Relaxed structures: TiRu4Ge3

Films of TiRu4Ge3 with (100) faces were cut to different thicknesses. Each has the bulk's composition, and bare surfaces. Indices refer to the conventional cell of the ordered crystal (I4/mmm). The in-plane lattice was held at the bulk's, and all atoms relaxed.

The (100) surface of TiRu4Ge3 (I4/mmm), 4.2 Å film, relaxed in r2SCAN:
16
Lattice="12.0616 0 0 0 4.2625 0 0 0 15.1235" pbc="T T F"
Ge 0 2.131 6.328
Ru 1.521 0 6.388
Ru 10.541 0 6.388
Ge 3.222 2.131 6.373
Ge 8.839 2.131 6.373
Ru 4.434 0 6.823
Ru 7.627 0 6.823
Ti 6.031 2.131 6.752
Ru 1.597 2.131 8.301
Ru 10.465 2.131 8.301
Ti 0 0 8.371
Ru 4.51 2.131 8.735
Ru 7.552 2.131 8.735
Ge 2.809 0 8.751
Ge 6.031 0 8.796
Ge 9.253 0 8.751

The (100) surface of TiRu4Ge3 (I4/mmm), 4.2 Å film, relaxed in PBEsol:
16
Lattice="12.0173 0 0 0 4.247 0 0 0 15.1235" pbc="T T F"
Ge 0 2.123 6.34
Ru 1.51 0 6.417
Ru 10.508 0 6.417
Ge 3.191 2.123 6.366
Ge 8.826 2.123 6.366
Ti 6.009 2.123 6.714
Ru 4.417 0 6.807
Ru 7.6 0 6.807
Ru 1.591 2.123 8.317
Ru 10.426 2.123 8.317
Ti 0 0 8.41
Ru 4.499 2.123 8.706
Ru 7.518 2.123 8.706
Ge 2.818 0 8.757
Ge 6.009 0 8.783
Ge 9.2 0 8.757

The (100) surface of TiRu4Ge3 (I4/mmm), 6.4 Å film, relaxed in r2SCAN:
24
Lattice="12.0616 0 0 0 4.2625 0 0 0 17.247" pbc="T T F"
Ge 3.077 2.131 6.295
Ge 8.984 2.131 6.295
Ru 1.529 0 6.55
Ru 10.533 0 6.55
Ge 0 2.131 6.551
Ti 6.031 2.131 6.57
Ru 4.443 0 6.673
Ru 7.619 0 6.673
Ti 0 0 8.623
Ge 2.928 0 8.623
Ge 6.031 0 8.623
Ge 9.134 0 8.623
Ru 1.592 2.131 8.623
Ru 4.522 2.131 8.623
Ru 7.54 2.131 8.623
Ru 10.47 2.131 8.623
Ru 4.443 0 10.574
Ru 7.619 0 10.574
Ru 1.529 0 10.697
Ru 10.533 0 10.697
Ge 0 2.131 10.696
Ti 6.031 2.131 10.677
Ge 3.077 2.131 10.952
Ge 8.984 2.131 10.952

The (100) surface of TiRu4Ge3 (I4/mmm), 6.4 Å film, relaxed in PBEsol:
24
Lattice="12.0173 0 0 0 4.247 0 0 0 17.247" pbc="T T F"
Ge 3.056 2.123 6.306
Ge 8.961 2.123 6.306
Ge 0 2.123 6.547
Ru 1.518 0 6.555
Ru 10.499 0 6.555
Ti 6.009 2.123 6.574
Ru 4.425 0 6.68
Ru 7.592 0 6.68
Ti 0 0 8.623
Ge 2.912 0 8.623
Ge 6.009 0 8.623
Ge 9.106 0 8.623
Ru 1.587 2.123 8.623
Ru 4.502 2.123 8.623
Ru 7.515 2.123 8.623
Ru 10.43 2.123 8.623
Ru 4.425 0 10.567
Ru 7.592 0 10.567
Ru 1.518 0 10.692
Ru 10.499 0 10.692
Ge 0 2.123 10.7
Ti 6.009 2.123 10.673
Ge 3.056 2.123 10.941
Ge 8.961 2.123 10.941

The (100) surface of TiRu4Ge3 (I4/mmm), 8.5 Å film, relaxed in r2SCAN:
32
Lattice="12.0616 0 0 0 4.2625 0 0 0 19.3705" pbc="T T F"
Ge 3.114 2.131 6.283
Ge 8.948 2.131 6.283
Ru 1.547 0 6.538
Ru 10.514 0 6.538
Ge 0 2.131 6.501
Ti 6.031 2.131 6.575
Ru 4.459 0 6.686
Ru 7.603 0 6.686
Ti 0 0 8.542
Ge 2.952 0 8.605
Ge 9.109 0 8.605
Ru 1.568 2.131 8.635
Ru 10.493 2.131 8.635
Ge 6.031 0 8.675
Ru 4.499 2.131 8.655
Ru 7.563 2.131 8.655
Ru 1.532 0 10.715
Ru 4.463 0 10.735
Ru 7.599 0 10.735
Ru 10.53 0 10.715
Ge 0 2.131 10.695
Ge 3.079 2.131 10.766
Ti 6.031 2.131 10.828
Ge 8.983 2.131 10.766
Ru 1.572 2.131 12.685
Ru 10.489 2.131 12.685
Ti 0 0 12.796
Ru 4.483 2.131 12.833
Ru 7.578 2.131 12.833
Ge 6.031 0 12.869
Ge 2.917 0 13.087
Ge 9.145 0 13.087

The (100) surface of TiRu4Ge3 (I4/mmm), 8.5 Å film, relaxed in PBEsol:
32
Lattice="12.0173 0 0 0 4.247 0 0 0 19.3705" pbc="T T F"
Ge 3.089 2.123 6.302
Ge 8.929 2.123 6.302
Ge 0 2.123 6.505
Ru 1.533 0 6.557
Ru 10.484 0 6.557
Ti 6.009 2.123 6.574
Ru 4.44 0 6.693
Ru 7.577 0 6.693
Ti 0 0 8.556
Ge 2.942 0 8.615
Ge 9.076 0 8.615
Ru 1.565 2.123 8.646
Ru 4.485 2.123 8.648
Ru 7.532 2.123 8.648
Ru 10.452 2.123 8.646
Ge 6.009 0 8.673
Ru 1.523 0 10.722
Ru 4.444 0 10.725
Ru 7.574 0 10.725
Ru 10.494 0 10.722
Ge 0 2.123 10.697
Ge 3.067 2.123 10.756
Ti 6.009 2.123 10.815
Ge 8.95 2.123 10.756
Ru 1.568 2.123 12.678
Ru 10.449 2.123 12.678
Ti 0 0 12.797
Ru 4.475 2.123 12.814
Ru 7.542 2.123 12.814
Ge 6.009 0 12.865
Ge 2.92 0 13.068
Ge 9.097 0 13.068

The (100) surface of TiRu4Ge3 (I4/mmm), 10.6 Å film, relaxed in r2SCAN:
40
Lattice="12.0616 0 0 0 4.2625 0 0 0 21.494" pbc="T T F"
Ge 3.092 2.131 6.268
Ge 8.969 2.131 6.268
Ge 0 2.131 6.5
Ru 1.539 0 6.557
Ru 10.523 0 6.557
Ti 6.031 2.131 6.555
Ru 4.441 0 6.68
Ru 7.621 0 6.68
Ti 0 0 8.55
Ge 2.948 0 8.616
Ge 6.031 0 8.63
Ge 9.113 0 8.616
Ru 4.502 2.131 8.644
Ru 7.56 2.131 8.644
Ru 1.562 2.131 8.666
Ru 10.499 2.131 8.666
Ru 1.554 0 10.747
Ru 4.483 0 10.747
Ru 7.579 0 10.747
Ru 10.508 0 10.747
Ge 0 2.131 10.747
Ge 3.046 2.131 10.747
Ti 6.031 2.131 10.747
Ge 9.015 2.131 10.747
Ru 1.562 2.131 12.828
Ru 4.502 2.131 12.85
Ru 7.56 2.131 12.85
Ru 10.499 2.131 12.828
Ti 0 0 12.944
Ge 2.948 0 12.878
Ge 6.031 0 12.864
Ge 9.113 0 12.878
Ru 4.441 0 14.814
Ru 7.621 0 14.814
Ru 1.539 0 14.937
Ru 10.523 0 14.937
Ti 6.031 2.131 14.939
Ge 0 2.131 14.994
Ge 3.092 2.131 15.226
Ge 8.969 2.131 15.226

The (100) surface of TiRu4Ge3 (I4/mmm), 10.6 Å film, relaxed in PBEsol:
40
Lattice="12.0173 0 0 0 4.247 0 0 0 21.494" pbc="T T F"
Ge 3.071 2.123 6.293
Ge 8.946 2.123 6.293
Ge 0 2.123 6.503
Ru 1.528 0 6.571
Ru 10.489 0 6.571
Ti 6.009 2.123 6.562
Ru 4.425 0 6.694
Ru 7.592 0 6.694
Ti 0 0 8.556
Ge 2.936 0 8.626
Ge 6.009 0 8.641
Ge 9.082 0 8.626
Ru 4.488 2.123 8.648
Ru 7.529 2.123 8.648
Ru 1.556 2.123 8.67
Ru 10.461 2.123 8.67
Ru 1.541 0 10.747
Ru 4.466 0 10.747
Ru 7.552 0 10.747
Ru 10.476 0 10.747
Ge 0 2.123 10.747
Ge 3.034 2.123 10.747
Ti 6.009 2.123 10.747
Ge 8.983 2.123 10.747
Ru 1.556 2.123 12.824
Ru 4.488 2.123 12.846
Ru 7.529 2.123 12.846
Ru 10.461 2.123 12.824
Ti 0 0 12.938
Ge 2.936 0 12.868
Ge 6.009 0 12.853
Ge 9.082 0 12.868
Ru 4.425 0 14.8
Ru 7.592 0 14.8
Ru 1.528 0 14.923
Ru 10.489 0 14.923
Ti 6.009 2.123 14.932
Ge 0 2.123 14.991
Ge 3.071 2.123 15.201
Ge 8.946 2.123 15.201
